Relaxed structures from a DFT study of interstitial Pd in Si2ON2 (Cmc21)

They can include metastable forms and reference structures, such as a clean host or a free molecule. Learned potentials proposed many of the starting structures, and made any amorphous part.

A periodic cell (N32O16PdSi32, charge +1, atomic moments summing to 1 μB), relaxed in r2SCAN:
81
Lattice="8.8846 -5.5009 0 -8.8846 -5.5009 0 0 -5.5009 -9.712" pbc="T T T"
Si 2.905 -12.947 -9.709
Si -7.254 -10.21 -9.701
Si 1.588 -10.205 -9.708
Si 7.312 -10.204 -9.704
Si 2.888 -7.46 -9.711
O 0.027 -15.326 -9.607
O -4.43 -12.622 -9.454
O 4.476 -12.621 -9.464
O 0.022 -9.881 -9.446
N -2.484 -14.464 -8.966
N 2.527 -14.462 -8.957
N -6.935 -11.718 -8.957
N -1.924 -11.716 -8.97
N 1.971 -11.715 -8.961
N 6.982 -11.714 -8.969
N -2.475 -8.964 -8.969
N 2.517 -8.965 -8.959
Si -1.548 -11.868 -7.298
Si 1.59 -11.868 -7.292
Si -5.988 -9.11 -7.28
Si -2.851 -9.109 -7.298
Si 2.891 -9.111 -7.289
Si 6.029 -9.111 -7.287
Si -1.55 -6.362 -7.285
Si 1.591 -6.363 -7.276
O 0.02 -12.198 -7.049
O -4.418 -9.446 -7.042
O 4.46 -9.447 -7.041
O 0.019 -6.691 -7.035
N -2.482 -13.1 -6.541
N 2.521 -13.1 -6.531
N -6.92 -10.35 -6.534
N -1.909 -10.347 -6.548
N 1.948 -10.348 -6.536
N 6.965 -10.348 -6.541
N -2.492 -7.595 -6.545
N 2.527 -7.6 -6.534
Si -1.582 -10.197 -4.88
Si 1.608 -10.197 -4.87
Si -6.005 -7.451 -4.86
Si 6.046 -7.455 -4.868
Si -2.873 -7.439 -4.876
Si 2.908 -7.444 -4.866
Si -1.545 -4.706 -4.868
Si 1.594 -4.704 -4.861
O 0.012 -9.799 -4.577
O -4.438 -7.1 -4.606
O 4.478 -7.119 -4.606
O 0.024 -4.389 -4.609
N -1.895 -11.712 -4.119
N 1.934 -11.71 -4.109
N -6.371 -8.96 -4.104
N -2.525 -8.967 -4.126
N 2.541 -8.965 -4.107
N 6.422 -8.961 -4.112
N -1.926 -6.218 -4.113
N 1.974 -6.215 -4.104
Si -2.904 -9.095 -2.451
Pd -0.011 -9.237 -2.364
Si 2.949 -9.103 -2.439
Si -7.285 -6.382 -2.433
Si -1.562 -6.354 -2.441
Si 1.608 -6.356 -2.434
Si 7.341 -6.384 -2.447
Si -2.818 -3.609 -2.44
Si 2.869 -3.615 -2.431
O -4.449 -9.467 -2.168
O -8.859 -6.71 -2.155
O 0.023 -6.73 -2.197
O -4.383 -3.953 -2.179
N 2.009 -10.356 -1.681
N -1.927 -10.339 -1.702
N -6.354 -7.602 -1.675
N -2.508 -7.592 -1.688
N 2.54 -7.601 -1.678
N 6.405 -7.594 -1.683
N -1.887 -4.843 -1.683
N 1.938 -4.848 -1.675
Si -2.863 -7.445 -0.004
Si -1.543 -4.704 -0.003
Si -2.842 -1.956 -0.007

A periodic cell (N32O16PdSi32), relaxed in r2SCAN:
81
Lattice="8.8846 -5.5009 0 -8.8846 -5.5009 0 0 -5.5009 -9.712" pbc="T T T"
Si -2.847 -12.908 -9.701
Si 2.86 -12.907 -9.699
Si -7.292 -10.159 -9.695
Si 7.304 -10.157 -9.695
Si -1.55 -10.144 -9.689
Si 1.563 -10.145 -9.691
Si -2.879 -7.406 -9.693
Si 2.891 -7.408 -9.692
O 0.006 -15.372 -9.431
O -4.422 -12.578 -9.45
O 4.434 -12.576 -9.448
O 0.007 -9.757 -9.395
N -2.509 -14.424 -8.937
N 2.521 -14.425 -8.939
N -6.924 -11.669 -8.943
N 6.936 -11.667 -8.943
N -1.951 -11.646 -8.914
N 1.959 -11.647 -8.912
N -2.509 -8.918 -8.943
N 2.521 -8.921 -8.943
Si -6.013 -9.058 -7.263
Si -2.874 -9.053 -7.267
Si 2.886 -9.052 -7.266
Si 6.025 -9.056 -7.261
Si -1.569 -6.31 -7.271
Si 1.579 -6.311 -7.271
Si -1.568 -11.795 -7.238
Si 1.579 -11.798 -7.236
O -4.443 -9.377 -7.007
O 4.455 -9.375 -7.005
O 0.005 -6.639 -7.029
O 0.005 -12.068 -6.93
N -2.478 -13.052 -6.504
N 2.49 -13.054 -6.503
N -6.941 -10.298 -6.52
N -1.954 -10.287 -6.5
N 1.968 -10.289 -6.502
N 6.953 -10.297 -6.52
N -2.501 -7.543 -6.516
N 2.51 -7.544 -6.514
Si -1.566 -10.137 -4.833
Si 1.579 -10.139 -4.835
Si -6.03 -7.401 -4.831
Si -2.886 -7.398 -4.846
Si 2.897 -7.4 -4.845
Si 6.04 -7.402 -4.831
Si -1.57 -4.657 -4.846
Si 1.582 -4.658 -4.846
O 0.007 -9.805 -4.596
O -4.457 -7.087 -4.597
O 4.469 -7.088 -4.599
O 0.006 -4.367 -4.593
N -1.931 -11.652 -4.081
N 1.941 -11.652 -4.079
N -6.406 -8.907 -4.08
N -2.503 -8.904 -4.083
N 2.514 -8.906 -4.084
N 6.419 -8.906 -4.079
N -1.992 -6.145 -4.092
N 2.004 -6.145 -4.091
Si -2.887 -9.059 -2.416
Si 2.898 -9.059 -2.416
O 0.006 -6.694 -2.366
Si -7.306 -6.304 -2.406
Si -1.578 -6.313 -2.434
Si 1.591 -6.315 -2.433
Si 7.317 -6.302 -2.408
Si -2.844 -3.559 -2.41
Si 2.855 -3.559 -2.41
O 0.005 -12.12 -2.151
O -4.458 -9.403 -2.169
O 4.469 -9.404 -2.168
N -1.947 -10.292 -1.656
N 1.959 -10.293 -1.656
N -6.382 -7.548 -1.651
N -2.53 -7.536 -1.68
N 2.543 -7.537 -1.677
N 6.393 -7.547 -1.652
N -1.899 -4.798 -1.656
N 1.912 -4.8 -1.658
Pd 0.003 -7.388 -0.008

A periodic cell (N32O16PdSi32, charge +2), relaxed in HSE06:
81
Lattice="8.8846 -5.5009 0 -8.8846 -5.5009 0 0 -5.5009 -9.712" pbc="T T T"
O 0.067 -15.311 -9.458
O -0.004 -9.79 -9.46
O -4.463 -12.668 -9.404
O 4.376 -12.539 -9.445
Pd -0.434 -13.25 -9.162
N 2.533 -14.493 -8.95
N -2.215 -14.278 -8.954
N 1.674 -11.856 -8.986
N -6.95 -11.756 -8.957
N -1.835 -11.688 -8.952
N 6.909 -11.642 -8.953
N 2.508 -9.033 -8.97
N -2.545 -8.91 -8.954
Si -6.018 -9.127 -7.26
Si 2.925 -9.119 -7.303
Si -2.9 -9.022 -7.265
Si 6.098 -9.026 -7.25
Si 1.574 -6.387 -7.273
Si -1.565 -6.304 -7.271
Si 1.562 -11.859 -7.222
Si -1.588 -11.75 -7.178
O 4.534 -9.393 -7.228
O -0.008 -6.688 -7.066
O -4.447 -9.408 -7.011
O -0.02 -12.043 -6.869
N 2.463 -13.124 -6.521
N -2.512 -13.015 -6.505
N -6.945 -10.374 -6.529
N 2.05 -10.373 -6.526
N 7.013 -10.267 -6.53
N -1.964 -10.245 -6.511
N 2.52 -7.625 -6.537
N -2.535 -7.509 -6.532
Si 1.597 -10.206 -4.861
Si 2.867 -7.46 -4.855
Si -2.89 -7.38 -4.853
Si 1.578 -4.71 -4.851
Si -1.554 -10.118 -4.839
Si -6.022 -7.465 -4.843
Si 5.998 -7.38 -4.821
Si -1.545 -4.628 -4.839
O 0.029 -9.837 -4.653
O -4.463 -7.096 -4.604
O 4.426 -7.09 -4.595
O 0.023 -4.338 -4.579
N 1.915 -11.73 -4.105
N -1.954 -11.632 -4.097
N -6.358 -8.986 -4.098
N 2.527 -8.977 -4.104
N -2.475 -8.878 -4.09
N 6.403 -8.891 -4.093
N 1.911 -6.236 -4.109
N -1.964 -6.134 -4.109
Si -1.591 -6.291 -2.45
Si -2.884 -9.056 -2.44
Si 2.879 -9.124 -2.437
Si -7.322 -6.384 -2.434
Si 1.549 -6.382 -2.442
Si 7.307 -6.318 -2.435
Si 2.875 -3.638 -2.426
Si -2.88 -3.548 -2.428
O -0.017 -12.151 -2.153
O -4.432 -9.43 -2.151
O 4.45 -9.405 -2.161
O -0.036 -6.676 -2.162
N 1.98 -10.385 -1.676
N -1.921 -10.284 -1.68
N -6.405 -7.633 -1.669
N 2.449 -7.634 -1.668
N -2.561 -7.515 -1.697
N 6.351 -7.532 -1.663
N 1.948 -4.888 -1.666
N -1.946 -4.79 -1.665
Si -2.927 -7.353 -0.052
Si 2.837 -7.481 -0.01
Si -7.212 -4.752 -0.011
Si 1.532 -4.724 -0.015
Si 7.357 -4.717 -0.043
Si -1.561 -4.579 -0.019
Si 2.838 -2.007 -0.003
Si -2.933 -1.888 0

A periodic cell (N32O16PdSi32, charge +1, net moment 1 μB), relaxed in HSE06:
81
Lattice="8.8846 -5.5009 0 -8.8846 -5.5009 0 0 -5.5009 -9.712" pbc="T T T"
Si 2.868 -7.487 -9.71
Si -2.916 -7.397 -9.71
O 0.047 -15.43 -9.476
O 4.393 -12.564 -9.459
O -0.007 -9.805 -9.462
O -4.445 -12.649 -9.432
Pd -0.265 -13.178 -9.275
N 2.509 -14.48 -8.954
N 1.791 -11.778 -8.965
N 2.514 -9.002 -8.959
N -2.533 -8.906 -8.951
N -2.348 -14.362 -8.949
N -6.921 -11.745 -8.947
N 6.901 -11.661 -8.948
N -1.914 -11.649 -8.945
Si -6.028 -9.113 -7.269
Si 2.91 -9.106 -7.287
Si -2.897 -9.039 -7.27
Si 6.069 -9.048 -7.272
Si 1.572 -6.374 -7.275
Si -1.574 -6.315 -7.277
Si -1.59 -11.771 -7.223
Si 1.562 -11.842 -7.233
O 4.499 -9.395 -7.122
O -0.008 -6.68 -7.066
O -4.456 -9.397 -7.025
O -0.018 -12.034 -6.885
N 2.462 -13.111 -6.52
N -2.501 -13.037 -6.516
N -6.946 -10.361 -6.527
N 2.022 -10.354 -6.516
N -1.975 -10.269 -6.51
N 6.986 -10.29 -6.527
N 2.505 -7.61 -6.525
N -2.525 -7.531 -6.525
Si 1.586 -10.196 -4.854
Si 2.871 -7.45 -4.851
Si 1.574 -4.702 -4.852
Si -1.565 -10.136 -4.845
Si -6.026 -7.454 -4.846
Si -2.887 -7.396 -4.85
Si 6.009 -7.396 -4.839
Si -1.56 -4.646 -4.846
O 0.016 -9.84 -4.638
O -4.461 -7.105 -4.609
O 4.435 -7.1 -4.603
O 0.012 -4.356 -4.588
N 1.924 -11.716 -4.1
N -1.953 -11.649 -4.097
N -6.375 -8.97 -4.097
N 2.513 -8.962 -4.096
N -2.481 -8.895 -4.086
N 6.403 -8.902 -4.093
N 1.933 -6.216 -4.102
N -1.972 -6.147 -4.101
Si -2.877 -9.064 -2.429
Si 2.877 -9.112 -2.43
Si -7.317 -6.373 -2.43
Si 1.559 -6.362 -2.436
Si -1.593 -6.3 -2.438
Si 7.309 -6.319 -2.432
Si -2.872 -3.554 -2.428
Si 2.873 -3.621 -2.426
O -0.01 -12.156 -2.168
O -4.436 -9.424 -2.168
O 4.451 -9.396 -2.171
O -0.025 -6.663 -2.196
N 1.983 -10.375 -1.674
N -1.931 -10.3 -1.675
N -6.398 -7.619 -1.665
N 2.459 -7.616 -1.667
N -2.54 -7.533 -1.684
N 6.363 -7.542 -1.665
N 1.948 -4.866 -1.664
N -1.943 -4.793 -1.666
Si 2.843 -7.463 -0.003
Si -2.887 -7.39 -0.017
Si -7.242 -4.753 -0.008
Si 1.546 -4.698 -0.004
Si 7.325 -4.703 -0.019
Si -1.577 -4.606 -0.004

A periodic cell (N32O16PdSi32), relaxed in HSE06:
81
Lattice="8.8846 -5.5009 0 -8.8846 -5.5009 0 0 -5.5009 -9.712" pbc="T T T"
Si -2.88 -12.895 -9.691
Si 2.861 -12.908 -9.695
Si -7.32 -10.156 -9.693
Si -1.553 -10.158 -9.692
Si 1.593 -10.157 -9.7
Si 7.303 -10.156 -9.697
Si -2.85 -7.409 -9.695
Si 2.892 -7.393 -9.689
O -0.007 -15.333 -9.452
O 0.019 -9.833 -9.455
O 4.448 -12.628 -9.437
O -4.436 -12.513 -9.403
N -2.479 -14.395 -8.912
N 2.489 -14.415 -8.941
N -6.947 -11.666 -8.942
N -1.925 -11.669 -8.942
N 1.936 -11.671 -8.936
N 6.96 -11.672 -8.938
N -2.478 -8.916 -8.94
N 2.488 -8.893 -8.914
Si -1.556 -11.803 -7.266
Si 1.583 -11.807 -7.261
Si -6.011 -9.061 -7.271
Si -2.863 -9.062 -7.27
Si -1.57 -6.307 -7.263
Si 1.568 -6.303 -7.267
Si 2.876 -9.045 -7.239
Si 6.02 -9.048 -7.236
O 0.013 -12.119 -7.01
O -4.437 -9.384 -7.034
O -0.001 -6.621 -7.011
O 4.448 -9.313 -6.934
N 2.507 -13.05 -6.517
N -2.47 -13.042 -6.501
N -6.94 -10.296 -6.514
N -1.935 -10.297 -6.511
N 1.97 -10.303 -6.503
N 6.928 -10.306 -6.502
N -2.494 -7.55 -6.518
N 2.484 -7.54 -6.498
Si 1.598 -10.152 -4.832
Si -1.546 -10.15 -4.843
Si -6.012 -7.407 -4.845
Si -2.86 -7.408 -4.846
Si 2.876 -7.386 -4.832
Si 6.022 -7.388 -4.835
Si -1.587 -4.65 -4.83
Si 1.557 -4.648 -4.845
O 0.026 -9.844 -4.604
O -4.436 -7.123 -4.599
O 4.449 -7.06 -4.601
O -0.015 -4.342 -4.602
N -1.931 -11.655 -4.082
N 1.98 -11.654 -4.077
N -6.438 -8.892 -4.089
N -2.434 -8.893 -4.087
N 2.508 -8.899 -4.08
N 6.387 -8.899 -4.077
N -1.968 -6.154 -4.078
N 1.943 -6.152 -4.081
O -4.436 -9.434 -2.369
Si -2.852 -9.066 -2.431
Si 2.874 -9.054 -2.408
Si -7.286 -6.31 -2.409
Si -1.587 -6.31 -2.41
Si 1.556 -6.31 -2.415
Si 7.34 -6.31 -2.415
Si -2.864 -3.555 -2.406
Si 2.865 -3.562 -2.432
O 0.026 -12.149 -2.174
O 4.447 -9.364 -2.156
O -0.015 -6.647 -2.174
N -1.904 -10.291 -1.673
N 1.955 -10.3 -1.651
N -6.346 -7.551 -1.654
N -2.525 -7.552 -1.656
N 2.49 -7.546 -1.653
N 6.406 -7.547 -1.654
N 1.917 -4.789 -1.676
N -1.945 -4.801 -1.649
Pd 4.445 -4.628 -0.008

A periodic cell (N32O16PdSi32, charge -1, net moment 1 μB), relaxed in HSE06:
81
Lattice="8.8846 -5.5009 0 -8.8846 -5.5009 0 0 -5.5009 -9.712" pbc="T T T"
Si 5.835 -12.828 -9.65
Si 3.107 -12.826 -9.649
O 0.039 -15.342 -9.497
O -4.412 -12.606 -9.479
O 0.018 -9.838 -9.496
N -2.45 -14.417 -8.981
N 2.56 -14.408 -8.996
N -6.901 -11.657 -8.982
N -1.923 -11.659 -8.984
N 1.966 -11.669 -8.966
N 6.976 -11.671 -8.968
N -2.505 -8.91 -8.995
N 2.508 -8.914 -8.982
O 4.472 -12.769 -8.615
Si -1.549 -11.803 -7.312
Si 1.598 -11.82 -7.309
Si -2.875 -9.052 -7.326
Si 2.893 -9.067 -7.313
Si 6.049 -9.069 -7.312
Si -5.953 -9.05 -7.327
Si -1.54 -6.32 -7.31
Si 1.608 -6.301 -7.311
O 0.02 -12.118 -7.055
O 4.471 -9.366 -7.079
O 0.038 -6.618 -7.057
O -4.414 -9.447 -6.966
N -2.459 -13.06 -6.555
N -6.902 -10.297 -6.56
N -1.925 -10.298 -6.56
N 2.518 -7.557 -6.554
N 2.483 -13.075 -6.533
N 1.985 -10.311 -6.546
N 6.958 -10.313 -6.545
N -2.424 -7.575 -6.534
Si -1.539 -10.163 -4.893
Si 1.614 -10.16 -4.88
Si -5.991 -7.417 -4.886
Si -2.835 -7.42 -4.887
Si 2.894 -7.407 -4.881
Si 6.05 -7.41 -4.882
Si -1.556 -4.661 -4.879
Si 1.597 -4.662 -4.893
O 4.473 -7.08 -4.661
O 0.037 -9.852 -4.646
O -4.413 -7.123 -4.649
O 0.021 -4.352 -4.644
N -1.91 -11.669 -4.124
N 2.003 -11.661 -4.117
N -6.382 -8.916 -4.119
N -2.446 -8.918 -4.118
N 2.53 -8.917 -4.128
N 6.413 -8.919 -4.127
N -1.945 -6.162 -4.119
N 1.97 -6.166 -4.122
Si -2.817 -9.071 -2.454
Si 2.874 -3.568 -2.455
Si 2.891 -9.051 -2.443
Si -7.255 -6.309 -2.449
Si -1.571 -6.311 -2.45
Si 1.577 -6.337 -2.444
Si 7.367 -6.338 -2.445
Si -2.832 -3.552 -2.443
O 0.061 -12.134 -2.231
O -4.414 -9.409 -2.248
O 4.472 -9.376 -2.231
O -0.003 -6.636 -2.232
N -1.873 -10.301 -1.706
N 1.998 -10.316 -1.693
N -6.336 -7.558 -1.694
N -2.489 -7.56 -1.695
N 2.436 -7.595 -1.671
N 6.51 -7.597 -1.673
N -1.939 -4.817 -1.692
N 1.93 -4.797 -1.706
Pd 4.471 -6.247 -1.48
Si -2.837 -7.409 -0.016
Si 1.591 -4.677 -0.013
Si 7.351 -4.678 -0.013
Si -7.262 -4.626 -0.021
Si -1.565 -4.627 -0.021
Si 2.896 -1.905 -0.015

A periodic cell (N32O16PdSi32, charge -2), relaxed in HSE06:
81
Lattice="8.8846 -5.5009 0 -8.8846 -5.5009 0 0 -5.5009 -9.712" pbc="T T T"
Si 3.191 -12.791 -9.654
Si 5.751 -12.792 -9.654
O 0.037 -15.359 -9.533
O -4.412 -12.628 -9.497
O 0.022 -9.856 -9.533
N -2.432 -14.42 -8.982
N 2.573 -14.408 -9.011
N -6.9 -11.657 -8.985
N -1.925 -11.658 -8.986
N 1.95 -11.692 -8.956
N 6.992 -11.693 -8.957
N -2.517 -8.909 -9.01
N 2.489 -8.918 -8.983
O 4.472 -12.891 -8.45
Si -5.921 -9.032 -7.35
Si -1.559 -11.796 -7.313
Si 1.59 -11.83 -7.311
Si 2.891 -9.073 -7.32
Si 6.051 -9.075 -7.319
Si -2.906 -9.033 -7.349
Si -1.532 -6.33 -7.312
Si 1.617 -6.294 -7.312
O 4.471 -9.37 -7.092
O 0.009 -12.114 -7.035
O 0.05 -6.613 -7.036
O -4.414 -9.502 -6.914
N -2.468 -13.062 -6.561
N -6.896 -10.287 -6.575
N -1.931 -10.288 -6.575
N 2.526 -7.56 -6.559
N 2.465 -13.084 -6.527
N 1.986 -10.316 -6.55
N 6.957 -10.317 -6.549
N -2.406 -7.584 -6.528
Si -1.537 -10.173 -4.91
Si 1.622 -10.165 -4.884
Si -5.996 -7.427 -4.892
Si -2.831 -7.429 -4.893
Si 2.895 -7.412 -4.883
Si 6.048 -7.413 -4.884
Si -1.564 -4.664 -4.883
Si 1.595 -4.672 -4.91
O 0.041 -9.867 -4.657
O -4.413 -7.151 -4.658
O 4.472 -7.086 -4.664
O 0.017 -4.366 -4.656
N -1.91 -11.674 -4.132
N 2.02 -11.662 -4.122
N -6.402 -8.92 -4.125
N -2.426 -8.921 -4.124
N 2.533 -8.923 -4.135
N 6.409 -8.924 -4.134
N -1.962 -6.163 -4.124
N 1.969 -6.172 -4.131
Si -2.8 -9.068 -2.466
Si -7.244 -6.305 -2.455
Si -1.583 -6.305 -2.456
Si 2.859 -3.566 -2.466
Si 2.881 -9.028 -2.435
Si 1.583 -6.362 -2.444
Si 7.36 -6.363 -2.445
Si -2.823 -3.529 -2.434
O 0.072 -12.094 -2.262
O -4.413 -9.347 -2.291
O -0.014 -6.593 -2.263
O 4.471 -9.309 -2.236
N -1.891 -10.315 -1.715
N 2.035 -10.334 -1.693
N -6.354 -7.569 -1.692
N -2.472 -7.569 -1.693
N 2.351 -7.636 -1.659
N 6.592 -7.636 -1.66
N -1.977 -4.834 -1.692
N 1.949 -4.813 -1.715
Pd 4.472 -5.9 -1.211
Si -2.828 -7.415 -0.016
Si 1.602 -4.707 -0.018
Si 7.34 -4.707 -0.017
Si -7.253 -4.617 -0.031
Si -1.574 -4.617 -0.03
Si 2.887 -1.913 -0.015

A periodic cell (N32O16PdSi32, charge -4), relaxed in HSE06:
81
Lattice="8.8846 -5.5009 0 -8.8846 -5.5009 0 0 -5.5009 -9.712" pbc="T T T"
Si 2.895 -13 -9.71
Si -2.907 -12.92 -9.689
Si -1.58 -10.151 -9.674
Si 2.817 -7.498 -9.698
Si -1.34 -15.593 -9.61
Si 1.579 -10.312 -9.6
Si -7.433 -10.163 -9.633
O -4.49 -12.61 -9.511
O 4.443 -12.524 -9.508
O 0.001 -9.893 -9.441
N -2.525 -14.408 -8.964
N 1.796 -11.9 -8.988
N 6.999 -11.685 -9.015
N -6.161 -9.056 -9.008
N -2.498 -8.892 -8.952
N 1.872 -6.276 -8.979
N -2.018 -11.642 -8.917
N 2.52 -9.025 -8.939
Pd 0.075 -15.096 -7.711
Si 1 -12.808 -7.6
Si -1.298 -6.144 -7.383
Si -5.982 -9.126 -7.281
Si 6.034 -9.032 -7.281
Si -2.844 -8.937 -7.257
Si 1.493 -6.342 -7.298
Si -1.646 -11.726 -7.231
Si 2.863 -9.111 -7.224
O 4.478 -9.325 -7.057
O -4.399 -9.304 -6.989
O -0.075 -11.782 -6.889
O 0.04 -6.989 -6.832
N -2.45 -7.436 -6.556
N 2.416 -13.154 -6.534
N -2.514 -13.01 -6.497
N -6.783 -10.421 -6.453
N 2.038 -10.287 -6.477
N -2.029 -10.231 -6.479
N 2.567 -7.529 -6.544
N 6.862 -10.287 -6.444
Si 1.594 -10.206 -4.922
Si 2.87 -7.478 -4.864
Si -6.069 -7.424 -4.906
Si -2.877 -7.372 -4.903
Si -1.563 -10.114 -4.831
Si 6.028 -7.39 -4.823
Si -1.57 -4.664 -4.827
Si 1.63 -4.729 -4.828
O -4.472 -7.132 -4.668
O 0.008 -9.861 -4.579
O 4.45 -7.163 -4.555
O 0.032 -4.457 -4.614
N 1.933 -11.712 -4.084
N -1.985 -11.62 -4.074
N 2.479 -8.957 -4.06
N -6.421 -8.944 -4.073
N -2.476 -8.861 -4.075
N 6.499 -8.87 -4.062
N 1.993 -6.22 -4.051
N -2.008 -6.138 -4.051
Si 2.9 -9.158 -2.416
Si -2.883 -9.067 -2.399
Si 1.601 -6.394 -2.388
Si -7.293 -6.324 -2.406
Si -1.576 -6.325 -2.405
Si 7.288 -6.247 -2.388
Si 2.816 -3.615 -2.402
Si -2.812 -3.549 -2.415
O 4.511 -9.387 -2.251
O -0.014 -12.077 -2.211
O -4.476 -9.334 -2.22
O -0.001 -6.661 -2.215
N 2.522 -7.646 -1.67
N 6.418 -7.559 -1.665
N 2.167 -10.448 -1.605
N -2.095 -10.331 -1.608
N -6.49 -7.653 -1.645
N -2.508 -7.542 -1.645
N 1.971 -4.9 -1.605
N -1.913 -4.805 -1.644
O 0.059 -9.661 -0.716
Si -2.863 -1.868 -0.002

A periodic cell (N32O16PdSi32, charge -3, net moment 1 μB), relaxed in HSE06:
81
Lattice="8.8846 -5.5009 0 -8.8846 -5.5009 0 0 -5.5009 -9.712" pbc="T T T"
Si 3.303 -12.843 -9.676
Si 5.641 -12.85 -9.673
O 0.01 -15.395 -9.529
O -4.412 -12.637 -9.523
O 0.047 -9.892 -9.527
N -2.423 -14.418 -8.971
N 2.553 -14.425 -8.998
N -6.901 -11.664 -8.985
N -1.923 -11.668 -8.985
N 1.971 -11.731 -8.972
N 6.974 -11.737 -8.973
N -2.498 -8.931 -8.995
N 2.479 -8.914 -8.973
O 4.472 -12.909 -8.296
Si -5.898 -9.011 -7.359
Si -2.927 -9.017 -7.355
Si -1.558 -11.791 -7.313
Si 1.599 -11.843 -7.334
Si 2.889 -9.074 -7.318
Si 6.053 -9.078 -7.317
Si -1.539 -6.344 -7.334
Si 1.618 -6.286 -7.313
O 4.47 -9.355 -7.077
O 0.011 -12.104 -7.04
O 0.049 -6.602 -7.039
O -4.414 -9.535 -6.883
N -2.46 -13.065 -6.561
N -6.886 -10.284 -6.578
N -1.941 -10.29 -6.576
N 1.991 -10.325 -6.555
N 6.949 -10.33 -6.553
N 2.52 -7.56 -6.56
N 2.443 -13.09 -6.512
N -2.381 -7.593 -6.513
Si -1.545 -10.17 -4.92
Si 1.617 -10.168 -4.892
Si -6.001 -7.421 -4.891
Si -2.824 -7.425 -4.893
Si 2.891 -7.415 -4.885
Si 6.052 -7.419 -4.886
Si -1.559 -4.67 -4.891
Si 1.602 -4.667 -4.921
O 0.036 -9.878 -4.672
O -4.412 -7.147 -4.67
O 4.472 -7.115 -4.667
O 0.021 -4.378 -4.672
N -1.927 -11.665 -4.14
N 2.013 -11.658 -4.115
N -6.422 -8.907 -4.126
N -2.408 -8.91 -4.124
N 2.505 -8.917 -4.139
N 6.435 -8.922 -4.138
N -1.953 -6.161 -4.115
N 1.987 -6.16 -4.138
Si -2.795 -9.05 -2.471
Si 2.85 -3.544 -2.472
O 4.47 -9.442 -2.355
O -4.415 -9.23 -2.372
Si 2.896 -9.041 -2.44
Si 1.626 -6.354 -2.446
Si 7.316 -6.358 -2.448
Si -7.279 -6.294 -2.449
Si -1.548 -6.297 -2.449
Si -2.839 -3.543 -2.439
O 0.035 -12.103 -2.269
O 0.023 -6.604 -2.268
N -1.895 -10.303 -1.725
N 1.996 -10.316 -1.693
N -6.391 -7.557 -1.686
N -2.435 -7.562 -1.688
N 2.455 -7.605 -1.693
N 6.491 -7.609 -1.692
N -1.941 -4.82 -1.691
N 1.95 -4.797 -1.727
Pd 4.482 -5.613 -0.958
Si -2.82 -7.422 -0.018
Si 1.64 -4.739 -0.016
Si 7.3 -4.742 -0.014
Si -7.273 -4.618 -0.018
Si -1.554 -4.621 -0.018
Si 2.879 -1.918 -0.017

A periodic cell (N32O16PdSi32, charge +2), relaxed in DD-RSH-CAM:
81
Lattice="8.8846 -5.5009 0 -8.8846 -5.5009 0 0 -5.5009 -9.712" pbc="T T T"
Si -2.911 -7.42 -9.711
O 0.044 -15.326 -9.492
O 4.4 -12.614 -9.473
O -0.002 -9.851 -9.505
O -4.469 -12.697 -9.447
Pd -0.452 -13.296 -9.166
N -2.235 -14.299 -8.951
N 1.759 -11.812 -8.97
N 2.476 -9 -8.952
N 2.492 -14.472 -8.936
N -6.932 -11.73 -8.943
N -1.847 -11.721 -8.946
N 6.897 -11.657 -8.94
N -2.501 -8.924 -8.938
Si -6.02 -9.102 -7.259
Si 2.909 -9.094 -7.295
Si -2.89 -9.029 -7.263
Si 1.579 -6.359 -7.264
Si -1.566 -6.305 -7.263
Si -1.583 -11.758 -7.178
Si 1.577 -11.836 -7.226
O 4.515 -9.322 -7.232
Si 6.081 -9.028 -7.242
O -4.448 -9.334 -7.056
O -0.002 -6.607 -7.087
O -0.009 -12.007 -6.939
N 2.44 -13.114 -6.506
N -2.467 -13.037 -6.492
N -6.905 -10.364 -6.512
N 2.064 -10.361 -6.511
N -2.003 -10.276 -6.497
N 6.957 -10.287 -6.517
N 2.483 -7.616 -6.52
N -2.485 -7.536 -6.518
Si 1.595 -10.205 -4.853
Si -2.881 -7.403 -4.851
Si -1.563 -10.144 -4.835
Si -6.024 -7.462 -4.84
Si 2.864 -7.458 -4.849
Si 6.006 -7.405 -4.82
Si -1.555 -4.653 -4.838
Si 1.582 -4.71 -4.845
O 0.019 -9.91 -4.686
O -4.455 -7.168 -4.644
O 4.434 -7.166 -4.636
O 0.015 -4.412 -4.624
N 1.961 -11.708 -4.087
N -1.984 -11.643 -4.081
N -6.406 -8.963 -4.082
N 2.479 -8.956 -4.089
N -2.446 -8.888 -4.079
N 6.435 -8.899 -4.077
N 1.955 -6.215 -4.088
N -1.992 -6.144 -4.093
Si -2.884 -9.059 -2.441
Si 2.871 -9.102 -2.433
Si -7.316 -6.357 -2.429
Si 1.562 -6.36 -2.431
Si -1.589 -6.296 -2.445
Si 7.306 -6.321 -2.431
Si -2.877 -3.554 -2.424
Si 2.866 -3.612 -2.423
O -0.011 -12.083 -2.186
O -4.44 -9.361 -2.192
O 4.444 -9.339 -2.201
O -0.025 -6.604 -2.182
N 2.001 -10.372 -1.659
N -1.968 -10.306 -1.666
N -6.436 -7.621 -1.657
N 2.429 -7.627 -1.651
N 6.399 -7.558 -1.651
N -2.519 -7.539 -1.684
N 1.983 -4.878 -1.652
N -1.989 -4.816 -1.648
Si -2.938 -7.373 -0.055
Si 2.847 -7.477 -0.004
Si -7.224 -4.737 -0.003
Si 1.547 -4.714 -0.011
Si 7.336 -4.738 -0.04
Si -1.555 -4.61 -0.017
Si 2.825 -1.992 0
